Crystal record: RbNiRhF6 (Imma)

The starting structure is that of CsCuRhF6 (Imma), with Cu replaced by Ni, and Cs replaced by Rb.

Method
VASP relaxed the atoms and the lattice in PBE+U, with PBE PAW potentials (F, Ni_pv, Rb_sv, Rh_pv), a 520 eV cutoff, Gaussian smearing of 0.05 eV, U = 6.2 eV on Ni d and 4×4×4 k-points along the computed cell's own vectors. r2SCAN was run once at that geometry, with no U, from the same starting spins. The spins are collinear and spin–orbit coupling is left out, so no moment has an orbital part. An atom's moment is the part within a sphere round it, so the atoms' moments needn't add up to the cell's. In a test, such moments on V to Ni lay typically 0.2 to 0.4 μB from measured ordered moments. In a test, a search of spin orders like the one below ended with antiparallel spins for three in four known antiferromagnets, and with parallel ones for seven in eight ferromagnets.

Computing times, on virtual CPUs of a shared Intel Xeon server
Method | k-points | Work | Runs | Total CPU time
PBE+U (VASP) | 4×4×4 | 1 cell of 18 atoms, relaxed | 5 | 3.2 h
r2SCAN (VASP) | 4×4×4 | 1 cell of 18 atoms, fixed geometry | 1 | 1.9 h
A total includes any relaxation, mostly from another method's geometry, and further runs for band edges, spin states, other properties or references, whose cells and meshes can differ.

The PBE+U formation energy is against the pure elements, each relaxed by the same method but with no U on Ni. It includes the fitted corrections of Wang et al. (2021) that the Materials Project uses: −0.462 eV for each F and −2.541 eV for each Ni. In a test on known compounds, such values lay typically 0.05 eV per atom from measured enthalpies, and over 0.18 in one case of ten. It doesn't show whether the crystal is stable against other compounds.

Results
Net spin moment of the 18-atom cell: PBE+U gives 0.00 μB, r2SCAN gives 0.00 μB
Formation energy: PBE+U gives −2.350 eV/atom
Volume: PBE+U gives 15.69 Å³ per atom

In PBE+U the state given has antiparallel spins that cancel, and a gap at the computed k-points. Its spins started with sizes of 3 μB on Ni. The crystal was first relaxed from a start with parallel spins, and one other pattern of signs was then tried at that geometry. That lay 4 meV per atom of Ni below the first state, so it was relaxed in its turn and is the one given. The first had parallel spins, with a net moment of 4.00 μB for this cell. So small a difference leaves the true order open. The relaxation kept the symmetry of the atoms and their starting spins. Any distortions of under 0.02 Å were then averaged out.

Structure
The crystal is orthorhombic (Imma). Its 18-atom cell in fractional coordinates:
a, b, c = 7.38, 7.38, 7.38 Å; α, β, γ = 120.25°, 120.57°, 89.3°
F 0.8283 0.0783 0.75
F 0.4308 0.6808 0.75
F 0.8316 0.6753 0.7517
F 0.4236 0.0799 0.7483
F 0.8316 0.0799 0.1563
F 0.4236 0.6753 0.3437
F 0.1717 0.9217 0.25
F 0.5692 0.3192 0.25
F 0.1684 0.3247 0.2483
F 0.5764 0.9201 0.2517
F 0.1684 0.9201 0.8437
F 0.5764 0.3247 0.6563
Ni 0.5 0 0
Ni 0.5 0.5 0.5
Rb 0.8542 0.6042 0.25
Rb 0.1458 0.3958 0.75
Rh 0.5 0 0.5
Rh 0 0 0

Spin moments in μB, in the same order of atoms:
PBE+U: 0.00 0.00 −0.02 0.02 0.02 −0.02 0.00 0.00 −0.02 0.02 0.02 −0.02 1.83 −1.83 0.00 0.00 0.00 0.00
r2SCAN: 0.00 0.00 −0.03 0.03 0.03 −0.03 0.00 0.00 −0.03 0.03 0.03 −0.03 1.74 −1.74 0.00 0.00 0.00 0.00